Relaxed structures: Sc2Ge3Te6

In Sc2Ge3Te6, every Te atom was replaced by S or Se. Each began in the structure of Sc2Ge3Te6, and the atoms and the lattice relaxed within its symmetry.

Sc2Ge3S6 (R3m), relaxed in LDA (CP2K):
{"group": "R3m", "cell": {"a": 3.567, "c": 57.28}, "sites": [["Ge", "3a", 0, 0, 0.2717], ["Ge", "3a", 0, 0, 0.455], ["Ge", "3a", 0, 0, 0.5447], ["S", "3a", 0, 0, 0.0811], ["S", "3a", 0, 0, 0.1895], ["S", "3a", 0, 0, 0.3628], ["S", "3a", 0, 0, 0.6445], ["S", "3a", 0, 0, 0.8107], ["S", "3a", 0, 0, 0.9152], ["Sc", "3a", 0, 0, 0.0021], ["Sc", "3a", 0, 0, 0.7238]]}

Sc2Ge3Se6 (R3m), relaxed in LDA (CP2K):
{"group": "R3m", "cell": {"a": 3.737, "c": 59.756}, "sites": [["Ge", "3a", 0, 0, 0.4548], ["Ge", "3a", 0, 0, 0.5455], ["Ge", "3a", 0, 0, 0.7279], ["Sc", "3a", 0, 0, 0.2761], ["Sc", "3a", 0, 0, 0.9982], ["Se", "3a", 0, 0, 0.0846], ["Se", "3a", 0, 0, 0.1894], ["Se", "3a", 0, 0, 0.3563], ["Se", "3a", 0, 0, 0.6373], ["Se", "3a", 0, 0, 0.8106], ["Se", "3a", 0, 0, 0.9183]]}
